Relaxed structures: Zr4InSiC2

One point defect at a time was put into Zr4InSiC2: Zr vacancy (site 2 of 2); C interstitial. The perfect cell has 32 atoms. Its lattice was held, and the atoms relaxed.

Zr4InSiC2 (P-6m2), relaxed in r2SCAN+SOC:
{"group": "P-6m2", "cell": {"a": 3.346, "c": 14.276}, "sites": [["C", "2h", "1/3", "2/3", 0.2623], ["In", "1a", 0, 0, 0], ["Si", "1f", "2/3", "1/3", 0.5], ["Zr", "2g", 0, 0, 0.3527], ["Zr", "2i", "2/3", "1/3", 0.176]]}

A neutral Zr vacancy (site 2 of 2) in Zr4InSiC2 (P-6m2), 32-atom cell, relaxed in r2SCAN:
{"group": "P3m1", "cell": {"a": 6.69, "c": 14.285}, "sites": [["C", "1c", "2/3", "1/3", 0.2575], ["C", "1c", "2/3", "1/3", 0.7372], ["C", "3d", 0.1676, 0.3351, 0.7355], ["C", "3d", 0.1766, 0.3532, 0.2694], ["In", "1b", "1/3", "2/3", 0.999], ["In", "3d", 0.3316, 0.1658, 0.0016], ["Si", "1a", 0, 0, 0.4974], ["Si", "3d", 0.5143, 0.0285, 0.4986], ["Zr", "1a", 0, 0, 0.8229], ["Zr", "1b", "1/3", "2/3", 0.3624], ["Zr", "1b", "1/3", "2/3", 0.6427], ["Zr", "3d", 0.0005, 0.5003, 0.8229], ["Zr", "3d", 0.0081, 0.504, 0.178], ["Zr", "3d", 0.3274, 0.1637, 0.3482], ["Zr", "3d", 0.3332, 0.1666, 0.6473]]}

A neutral Zr vacancy (site 2 of 2) in Zr4InSiC2 (P-6m2), 32-atom cell, relaxed in PBEsol:
{"group": "P3m1", "cell": {"a": 6.62, "c": 14.203}, "sites": [["C", "1c", "2/3", "1/3", 0.258], ["C", "1c", "2/3", "1/3", 0.7376], ["C", "3d", 0.1675, 0.3349, 0.7362], ["C", "3d", 0.1758, 0.3517, 0.2683], ["In", "1b", "1/3", "2/3", 0.9993], ["In", "3d", 0.3322, 0.1661, 0.0009], ["Si", "1a", 0, 0, 0.4976], ["Si", "3d", 0.5118, 0.0236, 0.4986], ["Zr", "1a", 0, 0, 0.8232], ["Zr", "1b", "1/3", "2/3", 0.3615], ["Zr", "1b", "1/3", "2/3", 0.6437], ["Zr", "3d", 0.0008, 0.5004, 0.8233], ["Zr", "3d", 0.0076, 0.5038, 0.1778], ["Zr", "3d", 0.3281, 0.164, 0.3483], ["Zr", "3d", 0.3333, 0.1667, 0.6477]]}

A neutral Zr vacancy (site 2 of 2) in Zr4InSiC2 (P-6m2), 32-atom cell, relaxed in r2SCAN+SOC:
{"group": "P3m1", "cell": {"a": 6.693, "c": 14.276}, "sites": [["C", "1c", "2/3", "1/3", 0.2574], ["C", "1c", "2/3", "1/3", 0.7373], ["C", "3d", 0.1676, 0.3352, 0.7356], ["C", "3d", 0.1767, 0.3533, 0.2694], ["In", "1b", "1/3", "2/3", 0.9991], ["In", "3d", 0.3316, 0.1658, 0.0015], ["Si", "1a", 0, 0, 0.4974], ["Si", "3d", 0.5145, 0.029, 0.4986], ["Zr", "1a", 0, 0, 0.823], ["Zr", "1b", "1/3", "2/3", 0.3625], ["Zr", "1b", "1/3", "2/3", 0.6427], ["Zr", "3d", 0.0006, 0.5003, 0.823], ["Zr", "3d", 0.0081, 0.5041, 0.1779], ["Zr", "3d", 0.3274, 0.1637, 0.3482], ["Zr", "3d", 0.3332, 0.1666, 0.6474]]}

A neutral C interstitial in Zr4InSiC2 (P-6m2), 32-atom cell, relaxed in r2SCAN:
{"group": "P-6m2", "cell": {"a": 6.69, "c": 14.285}, "sites": [["C", "1b", 0, 0, 0.5], ["C", "2g", 0, 0, 0.2612], ["C", "6n", 0.0019, 0.501, 0.2642], ["In", "1e", "2/3", "1/3", 0], ["In", "3j", 0.167, 0.334, 0], ["Si", "1d", "1/3", "2/3", 0.5], ["Si", "3k", 0.3409, 0.1705, 0.5], ["Zr", "2h", "1/3", "2/3", 0.1785], ["Zr", "2i", "2/3", "1/3", 0.3559], ["Zr", "6n", 0.1647, 0.3294, 0.3567], ["Zr", "6n", 0.334, 0.167, 0.1784]]}

A neutral C interstitial in Zr4InSiC2 (P-6m2), 32-atom cell, relaxed in PBEsol:
{"group": "P-6m2", "cell": {"a": 6.62, "c": 14.203}, "sites": [["C", "1f", "2/3", "1/3", 0.5], ["C", "2i", "2/3", "1/3", 0.2614], ["C", "6n", 0.1657, 0.3313, 0.2643], ["In", "1c", "1/3", "2/3", 0], ["In", "3j", 0.3327, 0.1664, 0], ["Si", "1b", 0, 0, 0.5], ["Si", "3k", 0.0118, 0.5059, 0.5], ["Zr", "2g", 0, 0, 0.1784], ["Zr", "2h", "1/3", "2/3", 0.3552], ["Zr", "6n", 0.0007, 0.5003, 0.1781], ["Zr", "6n", 0.3378, 0.1689, 0.3568]]}

A neutral C interstitial in Zr4InSiC2 (P-6m2), 32-atom cell, relaxed in r2SCAN+SOC:
{"group": "P-6m2", "cell": {"a": 6.693, "c": 14.276}, "sites": [["C", "1b", 0, 0, 0.5], ["C", "2g", 0, 0, 0.2612], ["C", "6n", 0.0019, 0.501, 0.2642], ["In", "1e", "2/3", "1/3", 0], ["In", "3j", 0.167, 0.334, 0], ["Si", "1d", "1/3", "2/3", 0.5], ["Si", "3k", 0.3408, 0.1704, 0.5], ["Zr", "2h", "1/3", "2/3", 0.1784], ["Zr", "2i", "2/3", "1/3", 0.3559], ["Zr", "6n", 0.1647, 0.3294, 0.3567], ["Zr", "6n", 0.334, 0.167, 0.1783]]}
